Computed properties of Ta2TiSi2C5 (P3m1)

This crystal was derived from Ta2TiSi2C5 (P3m1; itself made from SiC by substitution) by rearranging the Si and Ti atoms into a pattern of space group P3m1.

How was it computed?
VASP relaxed the cell in r2SCAN, with PBE PAW potentials (C, Si, Ti_sv, Ta_pv), a 520 eV cutoff, Gaussian smearing of 0.1 eV. That geometry also served for the hybrid HSE06 (VASP).

Computing times, on virtual CPUs of a shared AMD EPYC server
Method | k-points | One run
r2SCAN (VASP) | 12×12×1 | not given
r2SCAN (GPAW) | 12×12×1 | 11 min on 8 CPUs
OFR2 (VASP) | 12×12×1 | not given
HSE06 (VASP) | 12×12×1 | not given
One run is the wall time to compute the 20-atom cell from scratch, at fixed geometry with those k-points, plus any analysis of its bands, orbitals and charges, which differs between methods. HSE06 (VASP) takes its exact exchange from every second k-point along each axis.

The formation energy's elemental references include diamond-cubic C. HSE06 tends to make a metal's bands too wide and its moments too large, so a GGA is often nearer to measurement. The density of states is a broadened average over interpolated bands, and can be 20% or more from the value at the Fermi level itself.

Where are the atoms?
The crystal is trigonal (P3m1). Its primitive cell in fractional coordinates:
a, b, c = 3.236, 3.236, 27.392 Å; α, β, γ = 90°, 90°, 120°
C 0 0 0.4813
C 0 0 0.981
C 0.6667 0.3333 0.1734
C 0.6667 0.3333 0.6758
C 0.3333 0.6667 0.0832
C 0.3333 0.6667 0.5719
C 0 0 0.2642
C 0 0 0.7662
C 0.3333 0.6667 0.3734
C 0.3333 0.6667 0.8754
Si 0 0 0.1944
Si 0 0 0.6953
Si 0.6667 0.3333 0.1028
Si 0.3333 0.6667 0.5027
Ti 0.6667 0.3333 0.599
Ti 0.3333 0.6667 0.0062
Ta 0 0 0.4025
Ta 0 0 0.9048
Ta 0.3333 0.6667 0.2973
Ta 0.3333 0.6667 0.7991

What does the calculation predict?
Method | Formation energy (eV/atom) | Volume per atom (Å³) | Density of states within 0.4 eV of E_F (states/eV per atom)
r2SCAN | −0.148 | 12.42 | 0.26
HSE06 | n/a | n/a | 0.19

It has no band gap in r2SCAN. It has none in HSE06 either. PBEsol in the program VASP disagrees on the formation energy, giving −0.012 eV/atom.

What is known of its stability?
At 0 K, the machine-learned potential PET-OMAD-S finds no imaginary vibration in a supercell of 80 atoms. In r2SCAN another ordering, of space group P3m1, lies 20 meV/atom lower.